Relaxed structures: In2Ge2O7

A uniaxial stress strained In2Ge2O7 along [001]. Positive strain is tensile. The atoms and the rest of the lattice relaxed, so that the only stress is the imposed one.

In2Ge2O7 (C2/m), +0.5% uniaxial strain along [001], relaxed in PBEsol:
{"group": "C2/m", "cell": {"a": 6.646, "b": 8.85, "c": 4.985, "beta": 102.1}, "sites": [["Ge", "4i", 0.2371, 0, 0.4059], ["In", "4g", 0, 0.3072, 0], ["O", "2c", 0, 0, 0.5], ["O", "4i", 0.0868, 0.5, 0.274], ["O", "8j", 0.2406, 0.1668, 0.2119]]}

In2Ge2O7 (C2/m), +1% uniaxial strain along [001], relaxed in PBEsol:
{"group": "C2/m", "cell": {"a": 6.637, "b": 8.832, "c": 5.01, "beta": 102.12}, "sites": [["Ge", "4i", 0.2374, 0, 0.406], ["In", "4g", 0, 0.3073, 0], ["O", "2c", 0, 0, 0.5], ["O", "4i", 0.0866, 0.5, 0.2746], ["O", "8j", 0.2407, 0.1669, 0.2119]]}

In2Ge2O7 (C2/m), +1% uniaxial strain along [001], other dimensions held, relaxed in PBEsol:
{"group": "C2/m", "cell": {"a": 6.657, "b": 8.868, "c": 5.01, "beta": 102.2}, "sites": [["Ge", "4i", 0.2366, 0, 0.4054], ["In", "4g", 0, 0.3077, 0], ["O", "2c", 0, 0, 0.5], ["O", "4i", 0.0871, 0.5, 0.2749], ["O", "8j", 0.2401, 0.1663, 0.2108]]}
